Relaxed structures: InSbSTe2

In InSbSTe2, every Sb atom was replaced by P or As. Each began in the structure of InSbSTe2, and the atoms and the lattice relaxed within its symmetry.

InAsSTe2 (Imm2), held on the lattice of InSbSTe2, relaxed in PBEsol (VASP):
{"group": "Imm2", "cell": {"a": 4.147, "b": 6.05, "c": 21.904}, "sites": [["As", "2b", 0, 0.5, 0.2966], ["As", "2b", 0, 0.5, 0.888], ["In", "2b", 0, 0.5, 0.1271], ["In", "2b", 0, 0.5, 0.7153], ["S", "2a", 0, 0, 0.2978], ["S", "2a", 0, 0, 0.705], ["Te", "2a", 0, 0, 0.1171], ["Te", "2a", 0, 0, 0.4755], ["Te", "2a", 0, 0, 0.881], ["Te", "2b", 0, 0.5, 0.4966]]}
